TiNbAl2 (R-3m)

This crystal was built from TiCoAl2 (R-3m; itself made from Al by substitution) by replacing Co by Nb.

The geometry is from PBE (VASP, 450 eV cutoff) under symmetry constraints. Values from the machine-learned potential PET-OMat-S follow a separate relaxation.

Computing times, on virtual CPUs of a shared server
Method | k-points | One run
PBE (VASP) | 15×15×15 | 2.1 min on 4 CPUs
PET-OMat-S | n/a | under 1 s on 1 CPU
One run is the wall time to compute the 4-atom cell from scratch, at fixed geometry with those k-points, plus any analysis of its bands, orbitals and charges, which differs between methods.

A machine-learned potential finds that this structure, once disturbed, distorts and gains at least 200 meV per atom. The plasma energy is the unscreened one, from the bands' slopes on the Fermi surface, which was sampled on a fine grid of its own, and not on the k-mesh. It is not the plasmon's energy, which is shifted by transitions between bands. Among metals that have been measured, Drude fits to optical data mostly come within 10% of such values for simple and noble metals. They are up to about 40% lower for transition metals and their compounds, and lower still for strongly correlated ones. The mean over directions is a root mean square. The product ρλ of resistivity and mean free path follows from the Fermi surface alone, which was sampled on a fine grid of its own, and not on the k-mesh. It assumes one mean free path λ for all electrons, and gives neither ρ nor λ by itself. The smaller it is, the less resistivity a thin film's or wire's surfaces add. As a guide to real films it is rough: among metals that have been measured, fits to resistivity against thickness match it for some, and are larger for most, at times tenfold. The mean over directions is a harmonic one.

data_TiNbAl2
_symmetry_space_group_name_H-M 'R-3m'
_symmetry_Int_Tables_number 166
_cell_length_a 2.906
_cell_length_b 2.906
_cell_length_c 28.073
_cell_angle_alpha 90
_cell_angle_beta 90
_cell_angle_gamma 120
loop_
_atom_site_label
_atom_site_fract_x
_atom_site_fract_y
_atom_site_fract_z
Al1 0 0 0.2502
Ti1 0 0 0
Nb1 0 0 0.5

Property | PBE | PET-OMat-S
Formation energy (eV/atom) | −0.146 | −0.155
Volume per atom (Å³) | 17.11 | 17.19
Drude plasma energy (mean over directions), in eV | 4.10 | n/a
Resistivity times mean free path, ρλ (mean over directions), in 10⁻¹⁶ Ω m² | 10.57 | n/a

It has no band gap in PBE, and the states at the Fermi level are mainly Ti d and Nb d.

At 0 K, PET-OMat-S finds it unstable against strain.